Relaxed structures: Y3Pd2Si3

One point defect at a time was put into Y3Pd2Si3: Si vacancy (4-fold site); Pd vacancy. The perfect cell has 32 atoms. Its lattice was held, and the atoms relaxed.

Y3Pd2Si3 (P21/m), relaxed in r2SCAN:
{"group": "P2_1/m", "cell": {"a": 4.255, "b": 14.191, "c": 5.623, "beta": 112.23}, "sites": [["Pd", "4f", 0.2998, 0.0966, 0.5995], ["Si", "2e", 0.1645, 0.25, 0.3292], ["Si", "4f", 0.1053, 0.539, 0.2107], ["Y", "2e", 0.1314, 0.75, 0.2628], ["Y", "4f", 0.4086, 0.6096, 0.8172]]}

Y3Pd2Si3 (P21/m), relaxed in PBEsol:
{"group": "P2_1/m", "cell": {"a": 4.215, "b": 13.951, "c": 5.588, "beta": 112.16}, "sites": [["Pd", "4f", 0.2069, 0.5937, 0.4141], ["Si", "2e", 0.3398, 0.75, 0.6793], ["Si", "4f", 0.3927, 0.0386, 0.7854], ["Y", "2e", 0.3638, 0.25, 0.7275], ["Y", "4f", 0.0849, 0.1116, 0.1698]]}

A neutral Si vacancy (4-fold site) in Y3Pd2Si3 (P21/m), 32-atom cell, relaxed in r2SCAN:
31
Lattice="-2.1273 5.2046 0 6.3818 5.2046 0 -4.2545 0 -14.1908" pbc="T T T"
Si -2.128 6.226 -13.639
Pd -2.065 2.104 -12.803
Pd -0.071 7.328 -12.794
Y -4.237 4.229 -12.658
Y -0.02 4.239 -12.638
Y 2.128 6.569 -10.707
Si -2.145 3.494 -10.614
Y -2.128 6.551 -10.644
Si 0.025 8.707 -10.634
Y -4.254 4.26 -8.655
Y 0.004 4.251 -8.666
Pd 0.008 7.305 -8.456
Pd -2.133 2.102 -8.441
Si 2.126 6.287 -7.686
Si -2.125 6.306 -7.645
Si 2.128 4.106 -6.555
Si -2.125 4.109 -6.544
Pd 0.001 3.127 -5.722
Pd 2.13 8.331 -5.711
Y 0.009 6.147 -5.542
Y 4.245 6.16 -5.538
Si -0.002 1.723 -3.569
Y 2.151 3.849 -3.56
Y -2.146 3.85 -3.521
Si 2.123 6.9 -3.53
Pd 0.02 3.248 -1.507
Y -0.088 6.221 -1.478
Y 4.327 6.171 -1.478
Pd 2.11 8.307 -1.398
Si 2.121 4.041 -0.544
Si 4.267 9.183 -0.536

A neutral Si vacancy (4-fold site) in Y3Pd2Si3 (P21/m), 32-atom cell, relaxed in PBEsol:
31
Lattice="-2.1077 5.1748 0 6.323 5.1748 0 -4.2153 0 -13.9513" pbc="T T T"
Si -2.107 6.228 -13.416
Pd -2.064 2.146 -12.621
Pd -0.051 7.33 -12.597
Y -4.193 4.265 -12.418
Y -0.027 4.262 -12.398
Y 2.11 6.571 -10.556
Y -2.114 6.561 -10.463
Si -2.127 3.515 -10.434
Si 0.023 8.689 -10.446
Y -4.216 4.3 -8.536
Y 0.003 4.293 -8.547
Pd -2.117 2.153 -8.264
Pd 0.009 7.328 -8.276
Si 2.105 6.28 -7.554
Si -2.105 6.296 -7.511
Si -2.106 4.068 -6.437
Si 2.109 4.069 -6.449
Pd 0.002 3.048 -5.658
Pd 2.109 8.211 -5.666
Y 0.009 6.05 -5.422
Y 4.207 6.061 -5.418
Si -0.003 1.675 -3.51
Y -2.123 3.787 -3.465
Y 2.127 3.783 -3.5
Si 2.107 6.824 -3.468
Y -0.086 6.121 -1.478
Y 4.291 6.082 -1.476
Pd 0.019 3.154 -1.431
Pd 2.094 8.198 -1.337
Si 2.107 4.016 -0.535
Si 4.223 9.119 -0.522

A neutral Pd vacancy in Y3Pd2Si3 (P21/m), 32-atom cell, relaxed in r2SCAN:
31
Lattice="-2.1273 5.2046 0 6.3818 5.2046 0 -4.2545 0 -14.1908" pbc="T T T"
Si -4.252 1.099 -13.649
Si -2.131 6.3 -13.644
Pd -2.125 2.076 -12.811
Pd -0.004 7.27 -12.818
Y -4.259 4.244 -12.633
Y 0.004 4.247 -12.633
Y 2.135 6.556 -10.657
Si 0.002 8.688 -10.651
Si -2.127 3.488 -10.633
Y -2.136 6.565 -10.637
Y -4.252 4.195 -8.59
Y -0.001 4.246 -8.638
Pd 0.006 7.303 -8.466
Pd -2.128 2.108 -8.423
Si 2.126 6.207 -7.784
Si -2.116 6.31 -7.651
Si -2.143 4.183 -6.494
Si 2.139 4.17 -6.496
Pd -0.003 3.137 -5.735
Y 4.178 6.205 -5.587
Y 0.085 6.258 -5.589
Si -0.009 1.696 -3.572
Y -2.108 3.844 -3.546
Y 2.1 3.845 -3.524
Si 2.136 6.897 -3.489
Y 4.256 6.148 -1.562
Y -0.003 6.154 -1.561
Pd -0.001 3.117 -1.383
Pd 2.127 8.335 -1.357
Si 4.26 9.312 -0.554
Si 2.12 4.089 -0.524

A neutral Pd vacancy in Y3Pd2Si3 (P21/m), 32-atom cell, relaxed in PBEsol:
31
Lattice="-2.1077 5.1748 0 6.323 5.1748 0 -4.2153 0 -13.9513" pbc="T T T"
Si -4.212 1.113 -13.421
Si -2.113 6.284 -13.421
Pd -2.106 2.129 -12.631
Pd -0.005 7.303 -12.649
Y -4.217 4.286 -12.393
Y 0 4.291 -12.393
Si -2.106 3.506 -10.455
Y -2.113 6.575 -10.461
Y 2.11 6.572 -10.475
Si -0.002 8.686 -10.47
Y -4.209 4.242 -8.488
Y -0.007 4.289 -8.523
Pd 0.005 7.333 -8.275
Pd -2.108 2.162 -8.238
Si 2.107 6.212 -7.629
Si -2.098 6.282 -7.522
Si -2.135 4.113 -6.396
Si 2.131 4.101 -6.412
Pd 0 3.047 -5.689
Y 0.083 6.149 -5.463
Y 4.141 6.094 -5.461
Si -0.007 1.644 -3.518
Y -2.093 3.769 -3.484
Y 2.086 3.77 -3.468
Si 2.115 6.815 -3.425
Y -0.009 6.05 -1.562
Y 4.223 6.042 -1.563
Pd -0.002 3.028 -1.322
Pd 2.11 8.212 -1.289
Si 2.1 4.048 -0.518
Si 4.222 9.238 -0.54
